Relaxed structures: Li4BaP2

Films of Li4BaP2 with (110) faces were cut to different thicknesses. Each has the bulk's composition, and bare surfaces. Indices refer to the conventional cell of the ordered crystal (I41/amd). The in-plane lattice was held at the bulk's, and all atoms relaxed.

The (110) surface of Li4BaP2 (I41/amd), 4.9 Å film, relaxed in PBEsol (Quantum ESPRESSO):
21
Lattice="16.4493 0.0119 0 -1.297 6.3904 0 0 0 16.28" pbc="T T F"
Li 8.179 3.013 6.456
Li 15.198 3.396 6.456
Ba 11.688 3.204 6.714
P 6.194 1.951 6.913
P 0.734 4.446 6.913
Li 0.643 0.091 7.082
Li 6.284 6.305 7.082
Li 5.332 0.251 8.14
P 14.016 2.013 8.14
Li 0.209 2.537 8.14
Ba 3.464 3.198 8.14
Li 6.719 3.859 8.14
P 9.361 4.395 8.14
Li 1.596 6.146 8.14
Li 7.273 1.437 9.198
Li -0.345 4.96 9.198
P 1.436 0.985 9.367
P 5.492 5.411 9.367
Ba 12.337 0.009 9.566
Li 15.643 1.201 9.824
Li 7.734 5.207 9.824

The (110) surface of Li4BaP2 (I41/amd), 6.6 Å film, relaxed in PBEsol (Quantum ESPRESSO):
28
Lattice="16.4493 0.0119 0 -1.297 6.3904 0 0 0 17.9201" pbc="T T F"
Li 7.587 3.204 6.178
Li 15.79 3.204 6.178
Li 8.258 0.026 7.008
Li 15.119 6.382 7.008
P 6.234 1.659 7.543
P 14.446 1.653 7.545
P 0.694 4.737 7.543
P 8.931 4.755 7.545
Ba 3.464 3.198 8.147
Ba 11.688 3.204 8.153
Li 0.349 2.473 8.409
Li 8.561 2.508 8.435
Li 6.579 3.924 8.409
Li 14.816 3.9 8.435
Li 7.24 0.699 9.485
Li 15.452 0.734 9.511
Li -0.312 5.697 9.485
Li 7.925 5.674 9.511
Ba 4.112 0.003 9.767
Ba 12.337 0.009 9.773
P 9.567 1.548 10.377
P 1.355 1.554 10.375
P 5.573 4.843 10.375
P 13.81 4.86 10.377
Li -0.615 3.215 10.912
Li 7.542 3.181 10.912
Li 0.011 0.003 11.743
Li 6.917 6.393 11.743

The (110) surface of Li4BaP2 (I41/amd), 8.2 Å film, relaxed in PBEsol (Quantum ESPRESSO):
35
Lattice="16.4493 0.0119 0 -1.297 6.3904 0 0 0 19.5601" pbc="T T F"
Ba 11.688 3.204 6.481
Li -0.253 1.941 6.867
Li 7.18 4.455 6.867
P 6.202 2.257 6.993
P 0.725 4.14 6.993
Li 8.425 2.172 7.46
Li 14.952 4.236 7.46
Li 6.081 0.208 7.942
Li 0.846 6.188 7.942
Ba 3.464 3.198 8.021
P 13.962 2.056 8.088
P 9.415 4.353 8.088
Li 0.288 3.026 9.13
Li 6.639 3.37 9.13
Ba 12.337 0.009 9.78
Li 15.621 0.675 9.78
P 1.641 1.165 9.78
Li 9.987 2.859 9.78
Li 13.39 3.549 9.78
P 5.287 5.232 9.78
Li 7.756 5.733 9.78
Li 7.104 1.083 10.43
Li -0.176 5.314 10.43
Ba 4.112 0.003 11.54
P 10.042 1.26 11.472
P 13.335 5.148 11.472
Li 1.571 2.619 11.618
Li 5.357 3.777 11.618
Li 8.281 2.882 12.1
Li 15.096 3.526 12.1
P 6.267 1.938 12.567
P 0.661 4.459 12.567
Li 8.025 0.294 12.693
Li -1.097 6.102 12.693
Ba 11.688 3.204 13.079
